Relaxed structures: LaAgMo2O8

In LaAgMo2O8, one Ag atom in 4 was replaced by Cu or Zn. All runs used one cell of 48 atoms, in which the atoms and the lattice relaxed.

Cu substituting for Ag in LaAgMo2O8 (I-4), 1 in 4, relaxed in r2SCAN:
48
Lattice="5.3385 -5.3819 0.0289 -5.3339 -5.3775 -0.0687 -0.107 5.3372 -11.5329" pbc="T T T"
Ag -0.096 -0.026 -11.551
Mo 2.578 -2.657 -11.531
O 3.485 -1.342 -10.694
O -1.961 -1.435 -10.622
O 1.834 1.456 -10.488
O 1.876 -3.854 -10.442
O -0.813 -3.964 -9.652
O -4.58 -1.414 -9.71
O 0.835 -1.418 -9.655
O -0.825 1.413 -9.64
Mo 0.008 -2.707 -8.721
La -2.702 -0.014 -8.709
La 2.675 -0.005 -8.679
Mo -0.011 2.672 -8.685
O -1.265 -1.9 -7.784
O 1.222 -3.512 -7.701
O 4.037 -1.912 -7.727
O 1.252 1.882 -7.713
O 1.212 -6.173 -6.809
O -1.311 -4.658 -6.79
O 1.238 -0.762 -6.773
O -1.277 0.739 -6.804
Mo -0.049 -5.42 -5.806
Ag -2.705 -2.718 -5.822
Ag 2.623 -2.701 -5.773
Mo -0.037 -0.021 -5.787
O -0.801 -6.676 -4.805
O 0.686 -4.164 -4.787
O -0.807 -1.296 -4.816
O 0.694 1.225 -4.749
O 1.839 -6.666 -3.835
O -2.005 -4.122 -3.79
O 3.4 -4.123 -3.83
O 1.801 -1.296 -3.785
La -0.037 -8.098 -2.902
Mo -2.784 -5.413 -2.85
Mo 2.62 -5.394 -2.873
La -0.066 -2.742 -2.93
O -1.412 -0.802 -1.958
O -1.495 -6.228 -1.936
O -4.101 -4.688 -1.877
O 1.328 -4.598 -1.939
O 1.407 -7.312 -1.028
O -1.495 -3.486 -1.046
O 3.826 -3.468 -1.017
O 1.302 -1.917 -0.948
Cu -0.112 -0.502 -0.323
Mo -2.683 -8.013 -0.061

Cu substituting for Ag in LaAgMo2O8 (I-4), 1 in 4, relaxed in PBEsol:
48
Lattice="5.3157 -5.3492 0.0099 -5.3163 -5.3497 -0.0099 -0.0212 5.3495 -11.4126" pbc="T T T"
Mo -2.694 -2.664 -11.407
Mo 2.63 -2.668 -11.403
Ag -0.024 -0.003 -11.4
O 1.867 -3.916 -10.406
O -1.881 -1.424 -10.426
O 3.459 -1.427 -10.44
O 1.865 1.428 -10.4
O -4.504 -1.406 -9.559
O -0.823 -3.929 -9.514
O 0.825 -1.413 -9.531
O -0.812 1.398 -9.536
Mo -0.004 -2.675 -8.574
La -2.672 0.007 -8.583
La 2.674 -0.008 -8.583
Mo 0.008 2.676 -8.596
O 1.251 -3.487 -7.598
O -1.259 -1.852 -7.616
O 4.065 -1.867 -7.618
O 1.266 1.874 -7.625
O 1.253 -6.126 -6.705
O -1.261 -4.581 -6.711
O 1.255 -0.756 -6.699
O -1.254 0.775 -6.702
Mo -0.006 -5.35 -5.719
Ag -2.669 -2.666 -5.726
Ag 2.655 -2.672 -5.711
Mo -0.004 0.004 -5.703
O -0.77 -6.597 -4.707
O 0.755 -4.099 -4.708
O -0.773 -1.254 -4.706
O 0.755 1.255 -4.685
O 1.878 -6.607 -3.757
O -1.903 -4.064 -3.798
O 3.445 -4.082 -3.776
O 1.843 -1.262 -3.78
La -0.022 -2.696 -2.872
La -0.012 -8.004 -2.847
Mo -2.69 -5.335 -2.832
Mo 2.657 -5.334 -2.793
O -1.417 -6.149 -1.896
O 1.362 -4.523 -1.874
O -4.001 -4.582 -1.846
O -1.354 -0.773 -1.838
O 1.412 -7.233 -1.006
O -1.458 -3.464 -1.042
O 3.859 -3.44 -1.018
O 1.349 -1.873 -0.956
Cu 0.107 -0.282 -0.567

Zn substituting for Ag in LaAgMo2O8 (I-4), 1 in 4, spin-polarized, relaxed in r2SCAN:
48
Lattice="5.3448 -5.3331 0.0836 -5.3666 -5.3548 0.0747 0.0014 5.5129 -11.5817" pbc="T T T"
Mo 2.596 -2.5 -11.426
Zn -0.162 5.101 -11.355
O -1.906 -1.319 -10.549
O 3.551 -1.27 -10.478
O -3.462 1.521 -10.524
O 1.88 1.609 -10.515
O -0.714 -4.075 -9.806
O 0.907 -1.364 -9.645
O -4.583 -1.233 -9.569
O -0.794 1.5 -9.586
Mo 0.065 -2.727 -8.843
Mo -0.002 2.804 -8.672
La -2.614 0.049 -8.639
La 2.648 0.15 -8.629
O -1.242 -1.972 -7.925
O 1.235 -3.456 -7.736
O 1.269 2.017 -7.713
O 4.058 -1.765 -7.636
O -1.229 0.799 -6.754
O -1.266 -4.512 -6.698
O 1.269 -0.666 -6.739
O 1.283 -6.022 -6.649
Mo 0.004 -5.24 -5.686
Ag -2.668 -2.555 -5.703
Ag 2.669 -2.596 -5.703
Mo 0.024 0.076 -5.72
O -0.758 -1.208 -4.771
O 0.768 -3.97 -4.714
O 0.784 1.352 -4.735
O -0.707 -6.488 -4.638
O -1.894 -3.993 -3.772
O 1.837 -1.179 -3.782
O 3.514 -4.024 -3.709
O 2.002 -6.473 -3.476
Mo -2.733 -5.225 -2.795
La -0.07 -2.561 -2.832
La -0.011 -7.876 -2.723
Mo 2.747 -5.147 -2.577
O -1.505 -6.056 -1.818
O -4.002 -4.427 -1.846
O 1.355 -4.32 -1.785
O -1.296 -0.614 -1.674
O 3.731 -3.347 -1.094
O -1.52 -3.398 -0.978
O 1.37 -7.151 -0.809
O 1.146 -1.686 -0.777
Mo 2.517 -2.63 -0.004
Ag -0.061 -5.315 0.073

Zn substituting for Ag in LaAgMo2O8 (I-4), 1 in 4, spin-polarized, relaxed in PBEsol:
48
Lattice="5.3073 -5.3003 0.0937 -5.3333 -5.3263 0.0769 -0.005 5.4963 -11.4685" pbc="T T T"
Mo 2.546 -2.465 -11.282
Zn -0.162 5.108 -11.259
O -1.891 -1.313 -10.449
O -3.478 1.514 -10.39
O 1.851 1.604 -10.398
O 3.536 -1.258 -10.345
O -0.731 -4.055 -9.705
O 0.932 -1.354 -9.561
O -4.539 -1.226 -9.474
O -0.802 1.485 -9.501
Mo 0.085 -2.719 -8.755
Mo -0.002 2.788 -8.584
La -2.593 0.045 -8.548
La 2.632 0.159 -8.532
O -1.216 -1.939 -7.847
O 1.237 -3.449 -7.625
O 1.269 2 -7.62
O 4.03 -1.738 -7.53
O 1.268 -0.673 -6.67
O -1.216 0.814 -6.695
O 1.288 -6.002 -6.569
O -1.26 -4.459 -6.636
Mo 0.024 0.078 -5.653
Mo 0.004 -5.201 -5.622
Ag 2.645 -2.579 -5.638
Ag -2.655 -2.535 -5.645
O -0.786 -1.206 -4.721
O 0.794 1.355 -4.669
O -0.728 -6.44 -4.575
O 0.773 -3.933 -4.646
O 1.791 -1.16 -3.759
O -1.885 -3.951 -3.744
O 3.496 -3.981 -3.69
O 1.956 -6.409 -3.426
Mo -2.736 -5.182 -2.767
La -0.089 -2.539 -2.8
La -0.015 -7.812 -2.689
Mo 2.726 -5.086 -2.537
O -1.51 -6.023 -1.79
O -3.997 -4.377 -1.808
O 1.336 -4.254 -1.732
O -1.282 -0.613 -1.659
O 3.708 -3.347 -1.101
O -1.534 -3.382 -0.966
O 1.344 -7.082 -0.787
O 1.137 -1.66 -0.785
Mo 2.489 -2.627 -0.012
Ag -0.078 -5.285 0.071
